Relaxed structures: NbWO4

Biaxial strain was applied to NbWO4 in the (001) plane. Positive strain is tensile. Indices refer to the conventional cell of the ordered crystal (Cmmm). On the tetragonal axes of the simpler crystal in which Nb and W aren't told apart, (001) is of the type {001}. The atoms and the rest of the lattice relaxed, so that the only stress is the imposed one.

NbWO4 (Cmmm), -2.4% biaxial strain in the (001) plane, relaxed in PBE (VASP):
{"group": "Cmmm", "cell": {"a": 6.868, "b": 6.931, "c": 2.865}, "sites": [["Nb", "2c", 0, 0.5, 0.5], ["O", "4g", 0.2165, 0.5, 0], ["O", "4j", 0, 0.2098, 0.5], ["W", "2a", 0, 0, 0]]}

NbWO4 (Cmmm), -1.2% biaxial strain in the (001) plane, relaxed in PBE (VASP):
{"group": "Cmmm", "cell": {"a": 6.953, "b": 7.016, "c": 2.828}, "sites": [["Nb", "2c", 0, 0.5, 0.5], ["O", "4g", 0.2183, 0.5, 0], ["O", "4j", 0, 0.2111, 0.5], ["W", "2a", 0, 0, 0]]}

NbWO4 (Cmmm), +1.2% biaxial strain in the (001) plane, relaxed in PBE (VASP):
{"group": "Cmmm", "cell": {"a": 7.122, "b": 7.186, "c": 2.774}, "sites": [["Nb", "2c", 0, 0.5, 0.5], ["O", "4g", 0.2208, 0.5, 0], ["O", "4j", 0, 0.2121, 0.5], ["W", "2a", 0, 0, 0]]}

NbWO4 (Cmmm), +2.4% biaxial strain in the (001) plane, relaxed in PBE (VASP):
{"group": "Cmmm", "cell": {"a": 7.206, "b": 7.271, "c": 2.754}, "sites": [["Nb", "2c", 0, 0.5, 0.5], ["O", "4g", 0.2216, 0.5, 0], ["O", "4j", 0, 0.2118, 0.5], ["W", "2a", 0, 0, 0]]}

NbWO4 (Cmmm), +2.4% biaxial strain in the (001) plane, other dimensions held, relaxed in PBE (VASP):
{"group": "Cmmm", "cell": {"a": 7.206, "b": 7.271, "c": 2.798}, "sites": [["Nb", "2c", 0, 0.5, 0.5], ["O", "4g", 0.2207, 0.5, 0], ["O", "4j", 0, 0.2106, 0.5], ["W", "2a", 0, 0, 0]]}
